Relaxed structures: Cu2Mn2AsSb

A uniaxial stress strained Cu2Mn2AsSb along [100]. Positive strain is tensile. Indices refer to the conventional cell of the ordered crystal (P21/m). The atoms and the rest of the lattice relaxed, so that the only stress is the imposed one.

Cu2Mn2AsSb (P21/m), -1.5% uniaxial strain along [100], spin-polarized, relaxed in PBE (GPAW):
{"group": "P2_1/m", "cell": {"a": 6.308, "b": 3.916, "c": 7.777, "beta": 90.72}, "sites": [["As", "2e", 0.2287, 0.25, 0.6251], ["Cu", "2e", 0.4822, 0.25, 0.3837], ["Cu", "2e", 0.488, 0.75, 0.1339], ["Mn", "2e", 0.1657, 0.75, 0.4034], ["Mn", "2e", 0.2205, 0.75, 0.8473], ["Sb", "2e", 0.2022, 0.25, 0.1206]]}

Cu2Mn2AsSb (P21/m), -3% uniaxial strain along [100], spin-polarized, relaxed in PBE (GPAW):
{"group": "P2_1/m", "cell": {"a": 6.212, "b": 3.943, "c": 7.835, "beta": 90.45}, "sites": [["As", "2e", 0.2286, 0.25, 0.6268], ["Cu", "2e", 0.4822, 0.25, 0.3844], ["Cu", "2e", 0.4876, 0.75, 0.1347], ["Mn", "2e", 0.1692, 0.75, 0.405], ["Mn", "2e", 0.2239, 0.75, 0.8495], ["Sb", "2e", 0.2032, 0.25, 0.1216]]}

Cu2Mn2AsSb (P21/m), -4.5% uniaxial strain along [100], spin-polarized, relaxed in PBE (GPAW):
{"group": "P2_1/m", "cell": {"a": 6.116, "b": 3.973, "c": 7.898, "beta": 90.06}, "sites": [["As", "2e", 0.2288, 0.25, 0.6289], ["Cu", "2e", 0.4819, 0.25, 0.3851], ["Cu", "2e", 0.487, 0.75, 0.1358], ["Mn", "2e", 0.1723, 0.75, 0.4075], ["Mn", "2e", 0.2278, 0.75, 0.8524], ["Sb", "2e", 0.2042, 0.25, 0.1228]]}

Cu2Mn2AsSb (P21/m), -4.5% uniaxial strain along [100], other dimensions held, spin-polarized, relaxed in PBE (GPAW):
{"group": "P2_1/m", "cell": {"a": 6.116, "b": 3.885, "c": 7.728, "beta": 90.87}, "sites": [["As", "2e", 0.2289, 0.25, 0.6268], ["Cu", "2e", 0.4805, 0.25, 0.3838], ["Cu", "2e", 0.486, 0.75, 0.1337], ["Mn", "2e", 0.1671, 0.75, 0.4048], ["Mn", "2e", 0.2238, 0.75, 0.8471], ["Sb", "2e", 0.1995, 0.25, 0.1192]]}
